Relaxed structures: Au2SbTe

Films of Au2SbTe with (11-20) faces were cut to different thicknesses. Each has the bulk's composition, and bare surfaces. Indices refer to the conventional cell of the ordered crystal (R-3m). On the cubic axes of the simpler crystal in which Sb and Te aren't told apart, (11-20) is of the type {110}. The in-plane lattice was held at the bulk's, and all atoms relaxed.

Au2SbTe (R-3m), relaxed in PBEsol:
{"group": "R-3m", "cell": {"a": 4.046, "c": 19.41}, "sites": [["Au", "6c", 0, 0, 0.2519], ["Sb", "3a", 0, 0, 0], ["Te", "3b", 0, 0, 0.5]]}

Au2SbTe (R-3m), relaxed in r2SCAN+SOC:
{"group": "R-3m", "cell": {"a": 4.049, "c": 19.831}, "sites": [["Au", "6c", 0, 0, 0.2524], ["Sb", "3a", 0, 0, 0], ["Te", "3b", 0, 0, 0.5]]}

The (11-20) surface of Au2SbTe (R-3m), 4.0 Å film, relaxed in r2SCAN:
8
Lattice="6.982 0.009 0 -2.3822 6.6366 0 0 0 15.019" pbc="T T F"
Te 3.491 0.004 6.11
Au 1.355 1.922 6.776
Au 3.245 4.723 6.776
Sb -1.191 3.318 7.088
Sb 0 0 7.931
Au 4.436 1.405 8.243
Au 0.163 5.241 8.243
Te 2.3 3.323 8.909

The (11-20) surface of Au2SbTe (R-3m), 4.0 Å film, relaxed in PBEsol:
8
Lattice="6.8792 -0.0124 0 -2.3674 6.5954 0 0 0 15.019" pbc="T T F"
Te 3.44 -0.006 6.011
Au 1.421 1.971 6.805
Au 3.091 4.612 6.805
Sb -1.184 3.298 7.209
Sb 0 0 7.81
Au 4.274 1.314 8.214
Au 0.237 5.268 8.214
Te 2.256 3.291 9.008

The (11-20) surface of Au2SbTe (R-3m), 4.0 Å film, relaxed in r2SCAN+SOC:
8
Lattice="7.0116 0.0331 0 -2.3694 6.6008 0 0 0 15.019" pbc="T T F"
Te 3.506 0.017 6.122
Au 1.359 1.911 6.786
Au 3.283 4.723 6.786
Sb -1.185 3.3 7.073
Sb 0 0 7.946
Au 4.468 1.423 8.233
Au 0.175 5.211 8.233
Te 2.321 3.317 8.897

The (11-20) surface of Au2SbTe (R-3m), 6.1 Å film, relaxed in r2SCAN:
12
Lattice="6.982 0.009 0 -2.3822 6.6366 0 0 0 17.0379" pbc="T T F"
Te 3.491 0.004 6.497
Au 1.089 1.655 6.606
Au 3.511 4.99 6.606
Sb -1.191 3.318 6.837
Sb 0 0 8.519
Au 4.592 1.577 8.519
Te 2.3 3.323 8.519
Au 0.008 5.069 8.519
Sb -1.191 3.318 10.201
Au 1.089 1.655 10.431
Au 3.511 4.99 10.431
Te 3.491 0.004 10.541

The (11-20) surface of Au2SbTe (R-3m), 6.1 Å film, relaxed in PBEsol:
12
Lattice="6.8792 -0.0124 0 -2.3674 6.5954 0 0 0 17.0379" pbc="T T F"
Te 3.44 -0.006 6.513
Au 1.083 1.638 6.602
Au 3.429 4.945 6.602
Sb -1.184 3.298 6.83
Sb 0 0 8.519
Au 4.512 1.547 8.519
Te 2.256 3.291 8.519
Au -0.001 5.036 8.519
Sb -1.184 3.298 10.208
Au 1.083 1.638 10.436
Au 3.429 4.945 10.436
Te 3.44 -0.006 10.525

The (11-20) surface of Au2SbTe (R-3m), 6.1 Å film, relaxed in r2SCAN+SOC:
12
Lattice="7.0116 0.0331 0 -2.3694 6.6008 0 0 0 17.0379" pbc="T T F"
Te 3.506 0.017 6.513
Au 1.094 1.65 6.619
Au 3.549 4.984 6.619
Sb -1.185 3.3 6.839
Sb 0 0 8.519
Au 4.619 1.589 8.519
Te 2.321 3.317 8.519
Au 0.023 5.045 8.519
Sb -1.185 3.3 10.199
Au 1.094 1.65 10.419
Au 3.549 4.984 10.419
Te 3.506 0.017 10.525

The (11-20) surface of Au2SbTe (R-3m), 8.1 Å film, relaxed in r2SCAN:
16
Lattice="6.982 0.009 0 -2.3822 6.6366 0 0 0 19.0569" pbc="T T F"
Te 3.491 0.004 6.467
Au 1.028 1.602 6.52
Au 3.572 5.043 6.52
Sb -1.191 3.318 6.742
Au 4.624 1.605 8.466
Au -0.024 5.041 8.466
Te 2.3 3.323 8.591
Sb 0 0 8.767
Sb -1.191 3.318 10.29
Te 3.491 0.004 10.466
Au 1.167 1.723 10.591
Au 3.433 4.923 10.591
Sb 0 0 12.315
Au 4.763 1.725 12.537
Au -0.163 4.921 12.537
Te 2.3 3.323 12.59

The (11-20) surface of Au2SbTe (R-3m), 8.1 Å film, relaxed in PBEsol:
16
Lattice="6.8792 -0.0124 0 -2.3674 6.5954 0 0 0 19.0569" pbc="T T F"
Te 3.44 -0.006 6.493
Au 1.009 1.555 6.557
Au 3.503 5.028 6.557
Sb -1.184 3.298 6.734
Au 4.54 1.575 8.474
Au -0.029 5.008 8.474
Te 2.256 3.291 8.561
Sb 0 0 8.749
Sb -1.184 3.298 10.308
Te 3.44 -0.006 10.496
Au 1.155 1.71 10.583
Au 3.357 4.873 10.583
Sb 0 0 12.322
Au 4.686 1.73 12.5
Au -0.175 4.853 12.5
Te 2.256 3.291 12.564

The (11-20) surface of Au2SbTe (R-3m), 8.1 Å film, relaxed in r2SCAN+SOC:
16
Lattice="7.0116 0.0331 0 -2.3694 6.6008 0 0 0 19.0569" pbc="T T F"
Te 3.506 0.017 6.491
Au 1.036 1.59 6.544
Au 3.606 5.044 6.544
Sb -1.185 3.3 6.738
Au 4.655 1.624 8.468
Au -0.013 5.01 8.468
Te 2.321 3.317 8.617
Sb 0 0 8.747
Sb -1.185 3.3 10.31
Te 3.506 0.017 10.44
Au 1.172 1.71 10.589
Au 3.471 4.924 10.589
Sb 0 0 12.319
Au 4.791 1.743 12.513
Au -0.149 4.891 12.513
Te 2.321 3.317 12.566
